Relaxed structures: Ba2TiSnO6

A uniaxial stress strained Ba2TiSnO6 along [001]. Positive strain is tensile. Indices refer to the conventional cell of the ordered crystal (Amm2). On the cubic axes of the simpler crystal in which Ti and Sn aren't told apart, [001] is of the type <110>. The atoms and the rest of the lattice relaxed, so that the only stress is the imposed one.

Ba2TiSnO6 (Amm2), +0.8% uniaxial strain along [001], relaxed in PBEsol (VASP):
{"group": "Amm2", "cell": {"a": 8.041, "b": 5.788, "c": 5.862}, "sites": [["Ba", "4c", 0.2555, 0, 0.0011], ["O", "4c", 0.2589, 0, 0.4856], ["O", "4d", 0, 0.2493, 0.7437], ["O", "4e", 0.5, 0.2413, 0.7314], ["Sn", "2a", 0, 0, 0.494], ["Ti", "2b", 0.5, 0, 0.5245]]}

Ba2TiSnO6 (Amm2), +1.6% uniaxial strain along [001], relaxed in PBEsol (VASP):
{"group": "Amm2", "cell": {"a": 8.021, "b": 5.786, "c": 5.908}, "sites": [["Ba", "4c", 0.2553, 0, 0.002], ["O", "4c", 0.2589, 0, 0.4846], ["O", "4d", 0, 0.2493, 0.7436], ["O", "4e", 0.5, 0.2408, 0.7308], ["Sn", "2a", 0, 0, 0.494], ["Ti", "2b", 0.5, 0, 0.5262]]}

Ba2TiSnO6 (Amm2), +2.4% uniaxial strain along [001], relaxed in PBEsol (VASP):
{"group": "Amm2", "cell": {"a": 8.003, "b": 5.785, "c": 5.955}, "sites": [["Ba", "4c", 0.2551, 0, 0.0029], ["O", "4c", 0.2589, 0, 0.4835], ["O", "4d", 0, 0.2492, 0.7434], ["O", "4e", 0.5, 0.2403, 0.7302], ["Sn", "2a", 0, 0, 0.494], ["Ti", "2b", 0.5, 0, 0.528]]}

Ba2TiSnO6 (Amm2), +2.4% uniaxial strain along [001], other dimensions held, relaxed in PBEsol (VASP):
{"group": "Amm2", "cell": {"a": 8.06, "b": 5.79, "c": 5.955}, "sites": [["Ba", "4c", 0.2551, 0, 0.003], ["O", "4c", 0.2589, 0, 0.4842], ["O", "4d", 0, 0.2494, 0.7435], ["O", "4e", 0.5, 0.2403, 0.7295], ["Sn", "2a", 0, 0, 0.4941], ["Ti", "2b", 0.5, 0, 0.5278]]}
